Relaxed structures: BeCdSe2

In BeCdSe2, one Se atom in 16 (site 1 of 2) was replaced by As or Br. All runs used one cell of 32 atoms, in which the atoms and the lattice relaxed.

BeCdSe2 (Pmc21), relaxed in PBEsol:
{"group": "Pmc2_1", "cell": {"a": 3.866, "b": 6.955, "c": 6.502}, "sites": [["Be", "2b", 0.5, 0.344, 0.0069], ["Cd", "2a", 0, 0.1741, 0.4996], ["Se", "2a", 0, 0.1923, 0.0977], ["Se", "2b", 0.5, 0.3736, 0.6641]]}

As substituting for Se (site 1 of 2) in BeCdSe2 (Pmc21), 1 in 16, relaxed in PBEsol:
32
Lattice="0 6.9823 6.5342 0 -6.9758 6.5272 7.6456 -0.0033 -6.5307" pbc="T T T"
Se 5.763 -2.611 -2.193
Be 5.75 -2.411 0.037
Cd 3.855 1.196 -0.012
Be 5.735 4.549 0.051
Se 3.825 -1.35 0.645
Se 5.713 -4.372 1.058
Se 1.933 2.607 1.062
Se 5.758 2.593 1.098
Be 1.896 -4.57 3.318
Be 5.728 -4.564 3.29
Cd 3.795 -1.191 3.259
Cd 0 -1.072 3.287
Be 1.917 2.415 3.293
Be 5.75 2.409 3.322
Cd 3.85 5.788 3.262
Se 3.816 -5.632 3.906
Se 3.83 1.347 3.91
As 0 1.402 3.87
Se 1.882 -2.608 4.338
Se 5.707 -2.609 4.341
Se 1.939 4.37 4.344
Cd 0 1.208 6.392
Cd 3.791 1.199 6.518
Cd 0 -5.804 6.562
Be 1.896 -2.407 6.567
Be 1.911 4.552 6.582
Se 0 -1.338 7.201
Se 3.821 -1.347 7.176
Se 0 5.605 7.18
Se 1.887 2.597 7.629
Cd 0 -1.215 9.807
Se 0 1.329 10.471

As substituting for Se (site 1 of 2) in BeCdSe2 (Pmc21), 1 in 16, relaxed in r2SCAN:
32
Lattice="0 7.045 6.5799 0 -7.0403 6.5748 7.7126 -0.0024 -6.5774" pbc="T T T"
Se 5.81 -2.636 -2.209
Be 5.802 -2.438 0.037
Cd 3.887 1.208 -0.011
Be 5.786 4.588 0.05
Se 3.858 -1.36 0.649
Se 5.765 -4.411 1.065
Se 1.948 2.631 1.068
Se 5.804 2.62 1.104
Be 1.913 -4.606 3.339
Be 5.79 -4.605 3.315
Cd 3.83 -1.204 3.285
Cd 0 -1.085 3.316
Be 1.923 2.437 3.317
Be 5.799 2.437 3.342
Cd 3.882 5.839 3.288
Se 3.851 -5.685 3.933
As 0 1.404 3.903
Se 3.862 1.358 3.936
Se 1.902 -2.633 4.368
Se 5.759 -2.634 4.372
Se 1.954 4.409 4.374
Cd 0 1.221 6.442
Cd 0 -5.856 6.61
Be 1.911 -2.436 6.614
Cd 3.826 1.21 6.567
Be 1.927 4.591 6.628
Se 3.854 -1.358 7.226
Se 0 5.658 7.228
Se 0 -1.353 7.252
Se 1.908 2.622 7.681
Cd 0 -1.227 9.879
Se 0 1.342 10.542

As substituting for Se (site 1 of 2) in BeCdSe2 (Pmc21), 1 in 16, relaxed in HSE06:
32
Lattice="0 7.0414 6.5736 0 -7.0374 6.5693 7.7093 -0.002 -6.5714" pbc="T T T"
Se 5.807 -2.637 -2.204
Be 5.798 -2.438 0.038
Cd 3.886 1.209 -0.01
Be 5.783 4.586 0.051
Se 3.857 -1.363 0.646
Se 5.761 -4.407 1.067
Se 1.948 2.633 1.069
Se 5.801 2.623 1.105
Be 1.911 -4.601 3.336
Be 5.777 -4.6 3.309
Cd 3.829 -1.207 3.282
Cd 0 -1.094 3.307
Be 1.932 2.439 3.312
Be 5.798 2.438 3.338
Cd 3.88 5.832 3.284
Se 3.848 -5.679 3.928
As 0 1.406 3.901
Se 3.861 1.361 3.93
Se 1.903 -2.635 4.368
Se 5.758 -2.637 4.37
Se 1.951 4.402 4.372
Cd 0 1.223 6.444
Cd 0 -5.849 6.603
Be 1.911 -2.436 6.61
Cd 3.824 1.211 6.561
Be 1.927 4.588 6.622
Se 0 -1.358 7.242
Se 3.852 -1.361 7.217
Se 0 5.654 7.216
Se 1.908 2.625 7.677
Cd 0 -1.229 9.869
Se 0 1.345 10.529

Br substituting for Se (site 1 of 2) in BeCdSe2 (Pmc21), 1 in 16, relaxed in PBEsol:
32
Lattice="0 7.0194 6.5271 0 -7.02 6.5276 7.7731 0.0003 -6.5273" pbc="T T T"
Cd 7.76 -1.355 -3.308
Br 7.758 1.423 -2.609
Se 5.802 -2.653 -2.156
Cd 7.76 -5.802 0.01
Cd 3.888 1.216 0.016
Be 5.803 4.613 0.037
Be 5.804 -2.424 0.066
Cd 7.759 1.188 0.202
Se 3.875 -1.348 0.639
Se 7.76 5.666 0.592
Se 7.76 -1.392 0.655
Se 5.81 -4.402 1.075
Se 1.936 2.618 1.075
Se 5.792 2.656 1.092
Be 1.924 -4.601 3.328
Be 5.638 -4.496 3.272
Cd 3.817 -1.207 3.258
Cd 7.76 -1.228 3.277
Be 5.822 2.418 3.328
Be 2.108 2.524 3.271
Cd 3.93 5.813 3.258
Se 3.851 -5.669 3.918
Se 7.76 1.343 3.908
Se 3.895 1.351 3.917
Se 5.788 -2.588 4.327
Se 1.959 4.432 4.326
Se 1.945 -2.653 4.371
Cd 3.859 1.216 6.543
Be 1.942 -2.424 6.593
Be 1.943 4.613 6.565
Se 3.871 -1.349 7.167
Se 1.954 2.655 7.619
